Orthorhombic Na4PdCrO5 from first principles

The starting structure is that of Na4AuCoO5 (Cmcm), with Co replaced by Cr, and Au replaced by Pd.

Method
VASP relaxed the atoms and the lattice in PBE+U, with PBE PAW potentials (O, Na_pv, Cr_pv, Pd), a 520 eV cutoff, Gaussian smearing of 0.05 eV, U = 3.7 eV on Cr d and 5×5×2 k-points along the computed cell's own vectors. r2SCAN was run once at that geometry, with no U, from the same starting spins. Its potential for Cr has the 3p shell in the core. The spins are collinear and spin–orbit coupling is left out, so no moment has an orbital part. An atom's moment is the part within a sphere round it, so the atoms' moments needn't add up to the cell's. In a test, such moments on V to Ni lay typically 0.2 to 0.4 μB from measured ordered moments. In a test, a search of spin orders like the one below ended with antiparallel spins for three in four known antiferromagnets, and with parallel ones for seven in eight ferromagnets.

Computing times, on virtual CPUs of a shared Intel Xeon server
Method | k-points | Work | Runs | Total CPU time
PBE+U (VASP) | 5×5×2 | 1 cell of 22 atoms, relaxed | 3 | 52 min
r2SCAN (VASP) | 5×5×2 | 1 cell of 22 atoms, fixed geometry | 1 | 43 min
A total includes any relaxation, mostly from another method's geometry, and further runs for band edges, spin states, other properties or references, whose cells and meshes can differ.

A machine-learned potential finds that the relaxed structure, once disturbed, distorts and gains about 7 meV per atom or more. The PBE+U formation energy is against the pure elements, each relaxed by the same method but with no U on Cr. It includes the fitted corrections of Wang et al. (2021) that the Materials Project uses: −0.687 eV for each O and −1.999 eV for each Cr. In a test on known compounds, such values lay typically 0.05 eV per atom from measured enthalpies, and over 0.18 in one case of ten. It doesn't show whether the crystal is stable against other compounds.

Structure
The crystal is orthorhombic, Cmcm (No. 63), with a = 9.566 Å, b = 5.829 Å, c = 10.468 Å. These and the sites are of the conventional cell, and the computed one has 22 atoms.

Element | Site | Position | Spin moment in PBE+U (μB) | Spin moment in r2SCAN (μB)
O | 16h | 0.3628, 0.3421, 0.1209 | −0.02 | −0.01
O | 4c | 0, 0.4514, 1/4 | −0.06 | −0.03
Na | 8g | 0.1814, 0.1859, 1/4 | 0.00 | 0.00
Na | 8e | 0.3265, 0, 0 | 0.00 | 0.00
Cr | 4c | 0, 0.2478, 3/4 | 2.13 | 2.01
Pd | 4a | 0, 0, 0 | −0.02 | −0.02

Results
Net spin moment of the 22-atom cell: PBE+U gives 4.00 μB, r2SCAN gives 4.00 μB
Formation energy: PBE+U gives −1.713 eV/atom
Volume: PBE+U gives 13.27 Å³ per atom

In PBE+U the state given has parallel spins, and a gap at the computed k-points. Its spins started with sizes of 4 μB on Cr. The crystal was first relaxed from a start with parallel spins, and one other pattern of signs was then tried at that geometry. The first state is the one given. The other had antiparallel spins that cancel, and lay 1 meV per atom of Cr above it. So small a difference leaves the true order open. The relaxation kept the symmetry of the atoms and their starting spins. Any distortions of under 0.02 Å were then averaged out.